Computed properties of YAlPAs (Cm)

YAlPAs was modelled from InAlPAs (Cm; itself made from InP by substitution) by replacing In by Sb, then replacing Sb by Y.

Structure relaxed by r2SCAN in the program VASP. Also run on that structure: the hybrid HSE06 (VASP) and PBEsol+SOC (GPAW). Relaxed separately: PBEsol (VASP).

Computing times, on virtual CPUs of a shared AMD EPYC server
Method | k-points | One run
r2SCAN (VASP) | 6×6×4 | not given
PBEsol (VASP) | 6×6×4 | not given
PBEsol+SOC (GPAW) | 6×6×4 | 3.3 min on 4 CPUs
MS2 (GPAW) | 6×6×4 | 4.8 min on 8 CPUs
SCAN+rVV10 (VASP) | 6×6×4 | not given
HSE06 (VASP) | 4×4×2 | not given
One run is the wall time to compute the 8-atom cell from scratch, at fixed geometry with those k-points, plus any analysis of its bands, orbitals and charges, which differs between methods.

The formation energy's elemental references include orthorhombic P. Optical values are for the mean permittivity over polarisations, from direct transitions, broadened by 0.1 eV or more, and lack excitons, local fields and phonons. They have a k-mesh of their own (10×10×6), which can leave them a few per cent off. For HSE06 they come from the transitions of r2SCAN, all moved by the difference between the direct gaps, which can jump by a few tenths of an eV where that gap changes its k-point or its bands. The onset of absorption is not the band gap. In tests on known crystals, it was typically 23% too low in PBEsol and 8% too low in r2SCAN, but 9% too high with the hybrid HSE06. In tests on known crystals, the index and extinction at 193 nm were typically 0.1 off, and at times 0.6. A method whose gap is too narrow can find absorption in a crystal that is really transparent at that wavelength.

Property | r2SCAN | HSE06 | PBEsol | PBEsol+SOC
Band gap (eV) | 0.43 | 0.73 | 0.09 | 0.09
Formation energy (eV/atom) | −0.976 | n/a | −0.786 | n/a
Volume per atom (Å³) | 23.46 | n/a | 22.64 | n/a
Onset of strong absorption (10 per μm), in eV | 1.79 | 2.05 | 1.32 | n/a
Reflectance at 589 nm (%) | 37.9 | 37.6 | 45.4 | n/a
Refractive index at 589 nm | 4.07 | 4.08 | 4.55 | n/a
Extinction coefficient at 193 nm | 2.32 | 2.32 | 2.40 | n/a
Harmonic-mean electron mass (m_e) | 0.328 | n/a | n/a | n/a
Harmonic-mean hole mass (m_e) | 0.62 | n/a | n/a | n/a

In r2SCAN the gap is direct; the valence edge is mainly P p and As p; the conduction edge is mainly Y d. The machine-learned potential PET-OMat-S+D3(BJ) has no result, as it relaxes the crystal to another structure.

Monoclinic, Cm (No. 8), with a = 14.279 Å, b = 4.040 Å, c = 6.659 Å, β = 102.3°
Al 2a (0.4978, 0, 0.582), 2a (0.7602, 0, 0.179)
P 2a (0.3536, 0, 0.331), 2a (0.7952, 0, 0.858)
As 2a (0.0484, 0, 0.773), 2a (0.6088, 0, 0.297)
Y 2a (0.9705, 0, 0.125), 2a (0.2154, 0, 0.605)